Relaxed structures: Ba2Cu2STeSe

Biaxial strain was applied to Ba2Cu2STeSe in the (001) plane. Positive strain is tensile. Indices refer to the conventional cell of the ordered crystal (Cm). The atoms and the rest of the lattice relaxed, so that the only stress is the imposed one.

Ba2Cu2STeSe (Cm), relaxed in HSE06:
{"group": "Cm", "cell": {"a": 12.662, "b": 4.296, "c": 7.936, "beta": 121.29}, "sites": [["Ba", "2a", 0.0455, 0.5, 0.2878], ["Ba", "2a", 0.4477, 0, 0.6853], ["Cu", "2a", 0.2114, 0, 0.0886], ["Cu", "2a", 0.2961, 0.5, 0.9467], ["S", "2a", 0.4995, 0.5, 0.9924], ["Se", "2a", 0.3158, 0.5, 0.2804], ["Te", "2a", 0.184, 0, 0.7188]]}

Ba2Cu2STeSe (Cm), relaxed in r2SCAN+D3(BJ)-ATM:
{"group": "Cm", "cell": {"a": 12.515, "b": 4.254, "c": 7.889, "beta": 121.18}, "sites": [["Ba", "2a", 0.0454, 0.5, 0.2901], ["Ba", "2a", 0.4475, 0, 0.6822], ["Cu", "2a", 0.2115, 0, 0.0852], ["Cu", "2a", 0.296, 0.5, 0.9495], ["S", "2a", 0.4995, 0.5, 0.9925], ["Se", "2a", 0.3145, 0.5, 0.2795], ["Te", "2a", 0.1856, 0, 0.721]]}

Ba2Cu2STeSe (Cm), -1% biaxial strain in the (001) plane, relaxed in HSE06:
{"group": "Cm", "cell": {"a": 12.537, "b": 4.254, "c": 7.957, "beta": 120.56}, "sites": [["Ba", "2a", 0.0456, 0.5, 0.2879], ["Ba", "2a", 0.4474, 0, 0.6856], ["Cu", "2a", 0.212, 0, 0.0878], ["Cu", "2a", 0.2956, 0.5, 0.9473], ["S", "2a", 0.4995, 0.5, 0.9924], ["Se", "2a", 0.3167, 0.5, 0.2807], ["Te", "2a", 0.1832, 0, 0.7183]]}

Ba2Cu2STeSe (Cm), -1% biaxial strain in the (001) plane, relaxed in PBEsol:
{"group": "Cm", "cell": {"a": 12.234, "b": 4.169, "c": 7.859, "beta": 120.52}, "sites": [["Ba", "2a", 0.0445, 0.5, 0.2878], ["Ba", "2a", 0.4477, 0, 0.6829], ["Cu", "2a", 0.2126, 0, 0.0852], ["Cu", "2a", 0.2955, 0.5, 0.9517], ["S", "2a", 0.4991, 0.5, 0.9908], ["Se", "2a", 0.3164, 0.5, 0.2809], ["Te", "2a", 0.1843, 0, 0.7206]]}

Ba2Cu2STeSe (Cm), -1% biaxial strain in the (001) plane, relaxed in r2SCAN:
{"group": "Cm", "cell": {"a": 12.464, "b": 4.236, "c": 7.964, "beta": 120.49}, "sites": [["Ba", "2a", 0.0453, 0.5, 0.2889], ["Ba", "2a", 0.4476, 0, 0.6843], ["Cu", "2a", 0.2118, 0, 0.0832], ["Cu", "2a", 0.2955, 0.5, 0.9508], ["S", "2a", 0.4996, 0.5, 0.9928], ["Se", "2a", 0.3152, 0.5, 0.2785], ["Te", "2a", 0.185, 0, 0.7214]]}

Ba2Cu2STeSe (Cm), -1% biaxial strain in the (001) plane, relaxed in r2SCAN+D3(BJ)-ATM:
{"group": "Cm", "cell": {"a": 12.389, "b": 4.211, "c": 7.91, "beta": 120.43}, "sites": [["Ba", "2a", 0.0456, 0.5, 0.2902], ["Ba", "2a", 0.4471, 0, 0.6825], ["Cu", "2a", 0.2121, 0, 0.084], ["Cu", "2a", 0.2955, 0.5, 0.9504], ["S", "2a", 0.4996, 0.5, 0.9925], ["Se", "2a", 0.3153, 0.5, 0.2799], ["Te", "2a", 0.1848, 0, 0.7204]]}

Ba2Cu2STeSe (Cm), +1% biaxial strain in the (001) plane, relaxed in HSE06:
{"group": "Cm", "cell": {"a": 12.79, "b": 4.34, "c": 7.917, "beta": 122.07}, "sites": [["Ba", "2a", 0.0455, 0.5, 0.2877], ["Ba", "2a", 0.4482, 0, 0.685], ["Cu", "2a", 0.2106, 0, 0.0895], ["Cu", "2a", 0.2966, 0.5, 0.9461], ["S", "2a", 0.4993, 0.5, 0.9923], ["Se", "2a", 0.3148, 0.5, 0.28], ["Te", "2a", 0.1849, 0, 0.7195]]}

Ba2Cu2STeSe (Cm), +1% biaxial strain in the (001) plane, relaxed in PBEsol:
{"group": "Cm", "cell": {"a": 12.481, "b": 4.254, "c": 7.819, "beta": 122.08}, "sites": [["Ba", "2a", 0.0437, 0.5, 0.2876], ["Ba", "2a", 0.4491, 0, 0.683], ["Cu", "2a", 0.2113, 0, 0.0869], ["Cu", "2a", 0.2965, 0.5, 0.9502], ["S", "2a", 0.4989, 0.5, 0.9909], ["Se", "2a", 0.3145, 0.5, 0.2798], ["Te", "2a", 0.186, 0, 0.7216]]}

Ba2Cu2STeSe (Cm), +1% biaxial strain in the (001) plane, relaxed in r2SCAN:
{"group": "Cm", "cell": {"a": 12.716, "b": 4.321, "c": 7.922, "beta": 122.02}, "sites": [["Ba", "2a", 0.0449, 0.5, 0.2886], ["Ba", "2a", 0.4484, 0, 0.6837], ["Cu", "2a", 0.2103, 0, 0.0859], ["Cu", "2a", 0.2967, 0.5, 0.9489], ["S", "2a", 0.4996, 0.5, 0.9927], ["Se", "2a", 0.3135, 0.5, 0.2774], ["Te", "2a", 0.1867, 0, 0.7228]]}

Ba2Cu2STeSe (Cm), +1% biaxial strain in the (001) plane, relaxed in r2SCAN+D3(BJ)-ATM:
{"group": "Cm", "cell": {"a": 12.639, "b": 4.297, "c": 7.869, "beta": 121.96}, "sites": [["Ba", "2a", 0.0452, 0.5, 0.2899], ["Ba", "2a", 0.4479, 0, 0.682], ["Cu", "2a", 0.2107, 0, 0.0866], ["Cu", "2a", 0.2966, 0.5, 0.9485], ["S", "2a", 0.4995, 0.5, 0.9924], ["Se", "2a", 0.3137, 0.5, 0.2788], ["Te", "2a", 0.1865, 0, 0.7217]]}

Ba2Cu2STeSe (Cm), +2% biaxial strain in the (001) plane, relaxed in HSE06:
{"group": "Cm", "cell": {"a": 12.916, "b": 4.383, "c": 7.9, "beta": 122.86}, "sites": [["Ba", "2a", 0.0457, 0.5, 0.2876], ["Ba", "2a", 0.4486, 0, 0.6847], ["Cu", "2a", 0.2097, 0, 0.0905], ["Cu", "2a", 0.2973, 0.5, 0.9454], ["S", "2a", 0.4992, 0.5, 0.9922], ["Se", "2a", 0.3137, 0.5, 0.2794], ["Te", "2a", 0.1858, 0, 0.7202]]}

Ba2Cu2STeSe (Cm), +2% biaxial strain in the (001) plane, relaxed in PBEsol:
{"group": "Cm", "cell": {"a": 12.605, "b": 4.296, "c": 7.802, "beta": 122.93}, "sites": [["Ba", "2a", 0.0434, 0.5, 0.2873], ["Ba", "2a", 0.4498, 0, 0.683], ["Cu", "2a", 0.2105, 0, 0.088], ["Cu", "2a", 0.2971, 0.5, 0.9493], ["S", "2a", 0.4988, 0.5, 0.9909], ["Se", "2a", 0.3136, 0.5, 0.2791], ["Te", "2a", 0.1868, 0, 0.7224]]}

Ba2Cu2STeSe (Cm), +2% biaxial strain in the (001) plane, relaxed in r2SCAN:
{"group": "Cm", "cell": {"a": 12.842, "b": 4.364, "c": 7.904, "beta": 122.83}, "sites": [["Ba", "2a", 0.0448, 0.5, 0.2885], ["Ba", "2a", 0.4488, 0, 0.6835], ["Cu", "2a", 0.2093, 0, 0.0876], ["Cu", "2a", 0.2974, 0.5, 0.9476], ["S", "2a", 0.4995, 0.5, 0.9926], ["Se", "2a", 0.3126, 0.5, 0.2765], ["Te", "2a", 0.1876, 0, 0.7237]]}

Ba2Cu2STeSe (Cm), +2% biaxial strain in the (001) plane, relaxed in r2SCAN+D3(BJ)-ATM:
{"group": "Cm", "cell": {"a": 12.764, "b": 4.339, "c": 7.852, "beta": 122.77}, "sites": [["Ba", "2a", 0.0451, 0.5, 0.2897], ["Ba", "2a", 0.4484, 0, 0.6819], ["Cu", "2a", 0.2098, 0, 0.0882], ["Cu", "2a", 0.2973, 0.5, 0.9473], ["S", "2a", 0.4994, 0.5, 0.9923], ["Se", "2a", 0.3127, 0.5, 0.278], ["Te", "2a", 0.1873, 0, 0.7226]]}

Ba2Cu2STeSe (Cm), +2% biaxial strain in the (001) plane, other dimensions held, relaxed in HSE06:
{"group": "Cm", "cell": {"a": 12.917, "b": 4.383, "c": 7.982, "beta": 121.83}, "sites": [["Ba", "2a", 0.0458, 0.5, 0.2862], ["Ba", "2a", 0.4487, 0, 0.6875], ["Cu", "2a", 0.2098, 0, 0.0886], ["Cu", "2a", 0.2971, 0.5, 0.9463], ["S", "2a", 0.4994, 0.5, 0.9929], ["Se", "2a", 0.314, 0.5, 0.2777], ["Te", "2a", 0.1853, 0, 0.7208]]}

Ba2Cu2STeSe (Cm), +2% biaxial strain in the (001) plane, other dimensions held, relaxed in PBEsol:
{"group": "Cm", "cell": {"a": 12.605, "b": 4.296, "c": 7.881, "beta": 121.79}, "sites": [["Ba", "2a", 0.0434, 0.5, 0.2858], ["Ba", "2a", 0.4497, 0, 0.6857], ["Cu", "2a", 0.2106, 0, 0.0859], ["Cu", "2a", 0.2971, 0.5, 0.9503], ["S", "2a", 0.4992, 0.5, 0.9917], ["Se", "2a", 0.3136, 0.5, 0.2772], ["Te", "2a", 0.1865, 0, 0.7235]]}

Ba2Cu2STeSe (Cm), +2% biaxial strain in the (001) plane, other dimensions held, relaxed in r2SCAN:
{"group": "Cm", "cell": {"a": 12.842, "b": 4.364, "c": 7.985, "beta": 121.75}, "sites": [["Ba", "2a", 0.0448, 0.5, 0.2868], ["Ba", "2a", 0.4491, 0, 0.6864], ["Cu", "2a", 0.2093, 0, 0.0846], ["Cu", "2a", 0.2972, 0.5, 0.9495], ["S", "2a", 0.4997, 0.5, 0.9932], ["Se", "2a", 0.3128, 0.5, 0.2751], ["Te", "2a", 0.1872, 0, 0.7244]]}

Ba2Cu2STeSe (Cm), +2% biaxial strain in the (001) plane, other dimensions held, relaxed in r2SCAN+D3(BJ)-ATM:
{"group": "Cm", "cell": {"a": 12.764, "b": 4.339, "c": 7.933, "beta": 121.68}, "sites": [["Ba", "2a", 0.0453, 0.5, 0.2883], ["Ba", "2a", 0.4484, 0, 0.6843], ["Cu", "2a", 0.2098, 0, 0.0855], ["Cu", "2a", 0.2971, 0.5, 0.9491], ["S", "2a", 0.4996, 0.5, 0.9929], ["Se", "2a", 0.313, 0.5, 0.2767], ["Te", "2a", 0.1869, 0, 0.7232]]}
